FeCo2Nb2O8 (C2/c)

The starting structure is that of MnZn2Nb2O8 (C2/c), with Zn replaced by Co, and Mn replaced by Fe.

Method
VASP relaxed the atoms and the lattice in PBE+U, with PBE PAW potentials (O, Fe_pv, Co, Nb_pv), a 520 eV cutoff, Gaussian smearing of 0.05 eV, U = 5.3 eV on Fe d, U = 3.32 eV on Co d and 4×4×5 k-points along the computed cell's own vectors. r2SCAN was run once at that geometry, with no U, from the same starting spins. The spins are collinear and spin–orbit coupling is left out, so no moment has an orbital part. An atom's moment is the part within a sphere round it, so the atoms' moments needn't add up to the cell's. In a test, such moments on V to Ni lay typically 0.2 to 0.4 μB from measured ordered moments. In a test, a search of spin orders like the one below ended with antiparallel spins for three in four known antiferromagnets, and with parallel ones for seven in eight ferromagnets.

Computing times, on virtual CPUs of a shared Intel Xeon server
Method | k-points | Work | Runs | Total CPU time
PBE+U (VASP) | 4×4×5 | 1 cell of 26 atoms, relaxed | 5 | 45 h
r2SCAN (VASP) | 4×4×5 | 1 cell of 26 atoms, fixed geometry | 1 | 6.7 h
A total includes any relaxation, mostly from another method's geometry, and further runs for band edges, spin states, other properties or references, whose cells and meshes can differ.

The PBE+U formation energy is against the pure elements, each relaxed by the same method but with no U on Fe or Co. It includes the fitted corrections of Wang et al. (2021) that the Materials Project uses: −0.687 eV for each O, −2.256 eV for each Fe and −1.638 eV for each Co. In a test on known compounds, such values lay typically 0.05 eV per atom from measured enthalpies, and over 0.18 in one case of ten. It doesn't show whether the crystal is stable against other compounds.

Results
Property | Method and value
Net spin moment of the 26-atom cell | PBE+U gives 20.00 μB, r2SCAN gives 20.00 μB
Formation energy | PBE+U gives −2.295 eV/atom
Volume | PBE+U gives 11.73 Å³ per atom

In PBE+U the state given has parallel spins, and a gap at the computed k-points. Its spins started with sizes of 5 μB on Fe, 4 μB on Co and 0.6 μB on Nb. The crystal was first relaxed from a start with parallel spins, and two other patterns of signs were then tried at that geometry. The first state is the one given. The nearest other had antiparallel spins that cancel, and lay 3 meV per atom of Co or Fe above it. So small a difference leaves the true order open. The relaxation kept the symmetry of the atoms and their starting spins. Any distortions of under 0.02 Å were then averaged out.

Structure
The crystal is monoclinic (C2/c). Its 26-atom cell in extended XYZ format, in Å:
26
Lattice="9.725 -3.0263 -0.0519 9.725 3.0263 -0.0519 -0.0313 0 5.1796" pbc="T T T"
O 11.119 2.376 2.143
O 8.316 2.376 0.343
O 8.3 -2.376 2.933
O 11.103 -2.376 4.732
O 10.856 0.757 4.702
O 8.547 0.757 2.964
O 8.563 -0.757 0.374
O 10.872 -0.757 2.112
O 3.641 -0.65 0.249
O 15.794 -0.65 2.237
O 13.427 -0.88 0.521
O 6.008 -0.88 1.965
O 5.992 0.88 4.554
O 13.411 0.88 3.111
O 3.625 0.65 2.839
O 15.778 0.65 4.827
Fe 9.702 -0.938 3.833
Fe 9.717 0.938 1.243
Co 5.224 -0.819 3.834
Co 14.179 -0.819 3.832
Co 14.195 0.819 1.242
Co 5.24 0.819 1.244
Nb 11.966 1.999 3.888
Nb 7.437 1.999 3.777
Nb 7.453 -1.999 1.188
Nb 11.982 -1.999 1.298

Spin moments in μB, in the same order of atoms:
PBE+U: 0.02 0.02 0.02 0.02 0.03 0.03 0.03 0.03 0.09 0.09 0.09 0.09 0.09 0.09 0.09 0.09 3.75 3.75 2.70 2.70 2.70 2.70 0.09 0.09 0.09 0.09
r2SCAN: 0.04 0.04 0.04 0.04 0.06 0.06 0.06 0.06 0.12 0.12 0.13 0.13 0.13 0.13 0.12 0.12 3.70 3.70 2.65 2.65 2.65 2.65 0.06 0.06 0.06 0.06